Trigonal Hf4S5Te3 from first principles

Hf4S5Te3 was derived from Sn4S5Te3 (P3m1; itself made from SnS2 by substitution) by replacing Sn by Hf.

Method
We optimised the atoms and lattice with plane-wave r2SCAN+D3(BJ) in VASP, keeping the symmetry. We then ran the hybrid HSE06+D3(BJ) (VASP) on the result. For comparison we relaxed it with rev-vdW-DF2 (VASP).

Computing times, on virtual CPUs of a shared Intel Xeon server
Method | k-points | One run
r2SCAN+D3(BJ) (VASP) | 10×10×2 | not given
r2SCAN+D3(BJ) (GPAW) | 10×10×2 | 21 min on 8 CPUs
rev-vdW-DF2 (VASP) | 10×10×2 | not given
r2SCAN+rVV10 (VASP) | 10×10×2 | not given
MGGAC (VASP) | 10×10×2 | not given
HSE06+D3(BJ) (VASP) | 10×10×2 | not given
MN12-SX (VASP) | 6×6×1 | not given
One run is the wall time to compute the 12-atom cell from scratch, at fixed geometry with those k-points, plus any analysis of its bands, orbitals and charges, which differs between methods. HSE06+D3(BJ) (VASP) takes its exact exchange from every second k-point along each axis.

The formation energy's elemental references include the S8 molecule. HSE06+D3(BJ) tends to make a metal's bands too wide and its moments too large, so a GGA is often nearer to measurement. The density of states is a broadened average over interpolated bands, and can be 20% or more from the value at the Fermi level itself.

Structure
data_Hf4S5Te3
_symmetry_space_group_name_H-M 'P3m1'
_symmetry_Int_Tables_number 156
_cell_length_a 3.73
_cell_length_b 3.73
_cell_length_c 25.25
_cell_angle_alpha 90
_cell_angle_beta 90
_cell_angle_gamma 120
loop_
_atom_site_label
_atom_site_fract_x
_atom_site_fract_y
_atom_site_fract_z
S1 0.6667 0.3333 0.3823
S2 0 0 0.2726
S3 0.3333 0.6667 0.6133
S4 0 0 0.5037
S5 0 0 0.7342
Hf1 0.3333 0.6667 0.3276
Hf2 0.6667 0.3333 0.0704
Hf3 0.3333 0.6667 0.7858
Hf4 0.6667 0.3333 0.5584
Te1 0.3333 0.6667 0.1436
Te2 0 0 0.997
Te3 0.6667 0.3333 0.8611

Properties
Property | Method and value
Formation energy (eV/atom) | r2SCAN+D3(BJ) gives −1.516, rev-vdW-DF2 gives −1.357
Volume per atom (Å³) | r2SCAN+D3(BJ) gives 25.35, rev-vdW-DF2 gives 25.06
Density of states within 0.4 eV of E_F (states/eV per atom) | r2SCAN+D3(BJ) gives 0.23, HSE06+D3(BJ) gives 0.18, rev-vdW-DF2 gives 0.28

It has no band gap in r2SCAN+D3(BJ), and the states at the Fermi level are mainly Hf d. It has none in HSE06+D3(BJ) either.